PdSb2 (C2/c)

PdSb2 was built from NiP2 (C2/c) by replacing Ni by Pd, then replacing P by Sb.

How was it computed?
Structure relaxed by PBEsol in the program Quantum ESPRESSO. Also run on that structure: r2SCAN (VASP). Relaxed separately: the machine-learned potential PET-OMat-S.

Computing times, on virtual CPUs of a shared server
Method | k-points | One run
PBEsol (Quantum ESPRESSO) | 6×6×5 | 3.1 min on 2 CPUs
r2SCAN (VASP) | 6×6×5 | not given
PET-OMat-S | n/a | under 1 s on 1 CPU
One run is the wall time to compute the 6-atom cell from scratch, at fixed geometry with those k-points, plus any analysis of its bands, orbitals and charges, which differs between methods.

What does the calculation predict?
Band gap (eV): PBEsol gives 0.00, r2SCAN gives 0.11
Formation energy (eV/atom): PBEsol gives −0.206, PET-OMat-S gives −0.202
Volume per atom (Å³): PBEsol gives 24.70, PET-OMat-S gives 26.61
Bulk modulus (GPa): PET-OMat-S gives 41

It has no band gap in PBEsol.

What has been measured?
A sample of this composition has been made, with a cell that fits Pa-3 (Chapai et al., 2019).

What is known of its stability?
At 0 K, PET-OMat-S finds a vibration that is very soft or unstable.

Where are the atoms?
The crystal is monoclinic (C2/c). Its primitive cell in POSCAR format:
PdSb2
1.0
3.6488 -3.3801 -0.0212
3.6488 3.3801 -0.0212
-3.1154 0 6.0273
Sb Pd
4 2
Direct
0.6162 0.8229 0.8371
0.1771 0.3838 0.6629
0.8229 0.6162 0.3371
0.3838 0.1771 0.1629
0 0.5 0
0.5 0 0.5